Crystal record: Gd2PrTa2C6 (I4/mmm)

The starting structure is that of Pr3Ta2N6 (I4/mmm), with the Pr on one of its sites replaced by Gd, and N replaced by C.

VASP relaxed the atoms and the lattice in PBE+U, with PBE PAW potentials (C, Pr_3, Gd, Ta_pv), a 520 eV cutoff, Gaussian smearing of 0.1 eV, U = 6 eV on Gd f and 6×6×6 k-points along the computed cell's own vectors. The spins are collinear and spin–orbit coupling is left out, so no moment has an orbital part. An atom's moment is the part within a sphere round it, so the atoms' moments needn't add up to the cell's. In a test, a search of spin orders like the one below ended with antiparallel spins for three in four known antiferromagnets, and with parallel ones for seven in eight ferromagnets.

Computing times, on virtual CPUs of a shared server
Method | k-points | Work | Runs | Total CPU time
PBE+U (VASP) | 6×6×6 | 1 cell of 11 atoms, relaxed | 8 | 70 h
A total includes any relaxation, mostly from another method's geometry, and further runs for band edges, spin states, other properties or references, whose cells and meshes can differ.

The 4f electrons of Pr are frozen in the core, as in Pr³⁺, so no computed moment includes theirs. By Hund's rules the free ion has 3.2 μB, from spin and orbit together, and a crystal's field can lower that. The PBE+U formation energy is against the pure elements, each relaxed by the same method, and has no fitted corrections. In a test on known compounds, such values lay typically 0.05 eV per atom from measured enthalpies, and over 0.18 in one case of ten.

The crystal is tetragonal (I4/mmm). Its 11-atom cell in POSCAR format:
Gd2PrTa2C6
1.0
0 -4.0498 0
-4.0498 0 0
2.0249 -2.0249 -10.7598
C Pr Gd Ta
6 1 2 2
Direct
0.5815 0.9185 0.837
0.4185 0.0815 0.163
0.0815 0.4185 0.837
0.9185 0.5815 0.163
0.3005 0.6995 0.3989
0.6995 0.3005 0.6011
0 0 0
0.189 0.811 0.622
0.811 0.189 0.378
0.3948 0.6052 0.2105
0.6052 0.3948 0.7895

Spin moments in μB, without the 4f electrons of Pr, in the same order of atoms:
PBE+U: −0.02 −0.02 −0.02 −0.02 −0.06 −0.06 −0.01 6.87 6.87 −0.01 −0.01

Net spin moment of the 11-atom cell, without the 4f electrons of Pr: PBE+U gives 13.89 μB
Formation energy: PBE+U gives 0.156 eV/atom
Volume: PBE+U gives 16.04 Å³ per atom

In PBE+U the state given has parallel spins, and no gap or one of under 0.1 eV. Its spins started with sizes of 7 μB on Gd. The crystal was first relaxed from a start with parallel spins, and two other patterns of signs were then tried at that geometry. The first state is the one given. The nearest other had antiparallel spins that cancel, and lay within 1 meV per atom of Gd of it, above or below. So small a difference leaves the true order open. The relaxation kept the symmetry of the atoms and their starting spins. Any distortions of under 0.02 Å were then averaged out.

As the formation energy is positive, the crystal is unstable against its elements in this method.